Crystal record: CaZnAgSi2 (I-4m2)

CaZnAgSi2 was derived from CaPdAgSi2 (I-4m2) by replacing Pd by Zn.

Our DFT code relaxed the cell in r2SCAN, with our DFT code's soft PAW datasets, plane waves to 500 eV, Gaussian smearing of 0.1 eV. A copy was also relaxed with PBEsol (our DFT code).

Computing times, on virtual CPUs of a shared AMD EPYC server
Method | k-points | One run
r2SCAN (our DFT code) | 10×10×10 | 55 s on 1 CPU
PBEsol (our DFT code) | 10×10×10 | 29 s on 1 CPU
MS2 (VASP) | 10×10×10 | not given
HSE06 (our DFT code) | 8×8×8 | 44 s on 4 CPUs
One run is the wall time to compute the 5-atom cell from scratch, at fixed geometry with those k-points, plus any analysis of its bands, orbitals and charges, which differs between methods.

The plasma energy is the unscreened one, from the bands' slopes on the Fermi surface, which was sampled on a fine grid of its own, and not on the k-mesh. It is not the plasmon's energy, which is shifted by transitions between bands. Among metals that have been measured, Drude fits to optical data mostly come within 10% of such values for simple and noble metals. They are up to about 40% lower for transition metals and their compounds, and lower still for strongly correlated ones. The mean over directions is a root mean square. The resistivity is only the part that phonons cause in a perfect, ordered crystal, by the Boltzmann equation with harmonic phonons and no thermal expansion. In tests, half of 74 compounds measured 1.1 to 2 times r2SCAN's value, or 1.2 to 2.1 times PBEsol's, in part from their defects. A quarter measured more, carbides often several times as much, and a few about a third less than was computed. The mean over directions is the inverse of the mean conductivity, and is near a polycrystal's value.

The crystal is tetragonal, I-4m2 (No. 119), with a = 4.186 Å, c = 10.497 Å. Its sites are Si 4e (0, 0, 0.3899); Ca 2a (0, 0, 0); Zn 2c (0, 1/2, 1/4); Ag 2d (1/2, 0, 1/4).

Property | r2SCAN | PBEsol
Formation energy (eV/atom) | −0.338 | −0.363
Volume per atom (Å³) | 18.39 | 17.93
Resistivity from phonons at 300 K (mean over directions), in μΩ cm | 9.88 | 11.46
Drude plasma energy (mean over directions), in eV | 4.86 | 4.82

It has no band gap in r2SCAN. It has none in HSE06 either.

At 0 K, r2SCAN finds no imaginary vibration in a supercell of 135 atoms.